NaYCr3O8 (P3m1)

The starting structure is that of LiYMo3O8 (P3m1), with Mo replaced by Cr, and Li replaced by Na.

VASP relaxed the atoms and the lattice in PBE+U, with PBE PAW potentials (O, Na_pv, Cr_pv, Y_sv), a 520 eV cutoff, Gaussian smearing of 0.05 eV, U = 3.7 eV on Cr d and 5×5×4 k-points along the computed cell's own vectors. r2SCAN was run once at that geometry, with no U, from the same starting spins. Its potential for Cr has the 3p shell in the core. The spins are collinear and spin–orbit coupling is left out, so no moment has an orbital part. An atom's moment is the part within a sphere round it, so the atoms' moments needn't add up to the cell's. In a test, such moments on V to Ni lay typically 0.2 to 0.4 μB from measured ordered moments. In a test, a search of spin orders like the one below ended with antiparallel spins for three in four known antiferromagnets, and with parallel ones for seven in eight ferromagnets.

Computing times, on virtual CPUs of a shared Intel Xeon server
Method | k-points | Work | Runs | Total CPU time
PBE+U (VASP) | 5×5×4 | 1 cell of 13 atoms, relaxed | 6 | 3.4 h
r2SCAN (VASP) | 5×5×4 | 1 cell of 13 atoms, fixed geometry | 1 | 10 min
A total includes any relaxation, mostly from another method's geometry, and further runs for band edges, spin states, other properties or references, whose cells and meshes can differ.

A machine-learned potential finds that the relaxed structure, once disturbed, distorts and gains about 44 meV per atom or more. The PBE+U formation energy is against the pure elements, each relaxed by the same method but with no U on Cr. It includes the fitted corrections of Wang et al. (2021) that the Materials Project uses: −0.687 eV for each O and −1.999 eV for each Cr. In a test on known compounds, such values lay typically 0.05 eV per atom from measured enthalpies, and over 0.18 in one case of ten. It doesn't show whether the crystal is stable against other compounds.

The crystal is trigonal (P3m1). Its 13-atom cell in fractional coordinates:
a, b, c = 5.844, 5.844, 5.269 Å; α, β, γ = 90°, 90°, 120°
O 0 0 0.0832
O 0.0199 0.51 0.0529
O 0.49 0.9801 0.0529
O 0.49 0.51 0.0529
O 0.3333 0.6667 0.4488
O 0.324 0.162 0.4541
O 0.838 0.676 0.4541
O 0.838 0.162 0.4541
Na 0 0 0.7091
Cr 0.1704 0.3409 0.2517
Cr 0.6591 0.8296 0.2517
Cr 0.1704 0.8296 0.2517
Y 0.6667 0.3333 0.7348

Spin moments in μB, in the same order of atoms:
PBE+U: 0.01 −0.18 −0.18 −0.18 0.02 −0.10 −0.10 −0.10 0.00 2.27 2.27 2.27 0.02
r2SCAN: 0.01 −0.20 −0.20 −0.20 0.03 −0.08 −0.08 −0.08 0.00 2.26 2.26 2.26 0.04

Net spin moment of the 13-atom cell: PBE+U gives 6.00 μB, r2SCAN gives 6.00 μB
Formation energy: PBE+U gives −2.315 eV/atom
Volume: PBE+U gives 11.99 Å³ per atom

In PBE+U the state given has parallel spins, and a gap at the computed k-points. Its spins started with sizes of 4 μB on Cr. The crystal was first relaxed from a start with parallel spins, and two other patterns of signs were then tried at that geometry. The first state is the one given. The nearest other had antiparallel spins that cancel, and lay 2 meV per atom of Cr above it. So small a difference leaves the true order open. The relaxation kept the symmetry of the atoms and their starting spins. Any distortions of under 0.02 Å were then averaged out.